Computed properties of Zn6S5Te (Cm)

The starting structure is that of ZnS (F-43m), with 1/6 of the S replaced by Te in one ordered arrangement.

Method
Structure relaxed by PBE in the program VASP. Also run on that structure: the hybrid HSE06@PBE (GPAW). Relaxed separately: the machine-learned potential PET-OMAD-S.

Computing times, on virtual CPUs of a shared server
Method | k-points | One run
PBE (VASP) | 6×4×6 | not given
HSE06@PBE (GPAW) | 3×2×3 | 5.5 min on 4 CPUs
PET-OMAD-S | n/a | under 1 s on 1 CPU
One run is the wall time to compute the 12-atom cell from scratch, at fixed geometry with those k-points, plus any analysis of its bands, orbitals and charges, which differs between methods.

Spin-orbit coupling is left out of the properties listed below, though the crystal holds Te. The formation energy's elemental references include the S8 molecule.

Structure
data_Zn6S5Te
_symmetry_space_group_name_H-M 'Cm'
_symmetry_Int_Tables_number 8
_cell_length_a 20.457
_cell_length_b 3.944
_cell_length_c 6.821
_cell_angle_alpha 90
_cell_angle_beta 109.39
_cell_angle_gamma 90
loop_
_atom_site_label
_atom_site_fract_x
_atom_site_fract_y
_atom_site_fract_z
S1 0.6222 0 0.6178
S2 0.2914 0 0.6227
S3 0.9606 0 0.6322
S4 0.1226 0 0.1272
S5 0.4623 0 0.1258
Zn1 0.0014 0 0.0039
Zn2 0.6555 0 0.9867
Zn3 0.3413 0 0.9829
Zn4 0.4983 0 0.4977
Zn5 0.1661 0 0.5019
Zn6 0.8377 0 0.5264
Te1 0.7906 0 0.1247

Properties
Property | PBE | HSE06@PBE | PET-OMAD-S
Band gap (eV) | 0.75 | 1.64 | n/a
Formation energy (eV/atom) | −0.707 | n/a | −0.719
Volume per atom (Å³) | 21.63 | n/a | 20.57
Bulk modulus (GPa) | n/a | n/a | 69

In PBE the gap is direct; the valence edge is mainly Te p; the conduction edge is mainly Zn s and S s. The force field Stillinger-Weber disagrees on the bulk modulus, giving 89 GPa.

Stability
At 0 K, PET-OMAD-S finds no imaginary vibration in a supercell of 48 atoms.